Relaxed structures: GdScO3

Films of GdScO3 with (100) faces were cut to different thicknesses. Each has the bulk's composition, and bare surfaces. The in-plane lattice was held at the bulk's, and all atoms relaxed.

The (100) surface of GdScO3 (Pnma), 5.8 Å film, spin-polarized, relaxed in PBE:
20
Lattice="8.0152 0 0 0 5.5103 0 0 0 18.1504" pbc="T T F"
O 0.142 1.828 6.752
O 3.866 1.828 6.752
Gd 6.011 2.545 7.303
O 2.004 4.851 7.414
Sc 0.111 0.111 7.796
Sc 3.897 0.111 7.796
Gd 2.004 2.677 7.793
O 6.011 0.507 7.994
O 4.555 3.791 8.659
O 7.468 3.791 8.659
O 0.547 1.036 9.491
O 3.46 1.036 9.491
O 2.004 3.263 10.157
Sc 4.118 2.866 10.354
Sc 7.905 2.866 10.354
Gd 6.011 5.433 10.358
O 6.011 2.096 10.736
Gd 2.004 5.301 10.847
O 4.15 4.584 11.399
O 7.873 4.584 11.399

The (100) surface of GdScO3 (Pnma), 8.7 Å film, spin-polarized, relaxed in PBE:
30
Lattice="8.0152 0 0 0 5.5103 0 0 0 21.0374" pbc="T T F"
O 0.157 1.96 6.802
O 3.85 1.96 6.802
O 2.004 4.909 7.294
Gd 6.011 2.647 7.44
Sc 0.131 0.161 7.691
Sc 3.877 0.161 7.691
O 6.011 0.485 7.796
Gd 2.004 2.786 7.866
O 4.532 3.889 8.779
O 7.49 3.889 8.779
O 0.513 1.054 9.426
O 3.494 1.054 9.426
Gd 6.011 5.354 10.099
O 2.004 3.441 10.283
Sc 0 2.755 10.519
Sc 4.008 2.755 10.519
O 6.011 2.07 10.755
Gd 2.004 0.156 10.939
O 4.521 4.456 11.611
O 7.502 4.456 11.611
O 0.525 1.621 12.258
O 3.483 1.621 12.258
Gd 6.011 2.725 13.172
O 2.004 5.025 13.241
Sc 4.139 5.349 13.347
Sc 7.884 5.349 13.347
Gd 2.004 2.863 13.597
O 6.011 0.601 13.744
O 4.165 3.55 14.235
O 7.858 3.55 14.235

The (100) surface of GdScO3 (Pnma), 11.5 Å film, spin-polarized, relaxed in PBE:
40
Lattice="8.0152 0 0 0 5.5103 0 0 0 23.9245" pbc="T T F"
O 0.147 1.92 6.807
O 3.861 1.92 6.807
O 2.004 4.884 7.273
Gd 6.011 2.604 7.454
Sc 0.128 0.123 7.712
Sc 3.88 0.123 7.712
O 6.011 0.449 7.823
Gd 2.004 2.757 7.812
O 4.536 3.857 8.78
O 7.487 3.857 8.78
O 0.517 0.993 9.455
O 3.491 0.993 9.455
Gd 6.011 5.314 10.142
O 2.004 3.422 10.168
Sc 0.032 2.745 10.485
Sc 3.976 2.745 10.485
O 6.011 2.048 10.701
Gd 2.004 0.062 10.949
O 4.526 4.389 11.665
O 7.497 4.389 11.665
O 0.518 1.634 12.259
O 3.489 1.634 12.259
Gd 6.011 2.817 12.976
O 2.004 4.803 13.224
Sc 4.039 5.501 13.44
Sc 7.984 5.501 13.44
O 6.011 0.667 13.756
Gd 2.004 2.559 13.783
O 4.524 3.748 14.469
O 7.499 3.748 14.469
O 0.528 1.102 15.145
O 3.48 1.102 15.145
Gd 6.011 0.001 16.113
O 2.004 3.204 16.102
Sc 4.135 2.878 16.212
Sc 7.888 2.878 16.212
Gd 2.004 5.359 16.47
O 6.011 2.129 16.651
O 4.155 4.675 17.117
O 7.868 4.675 17.117
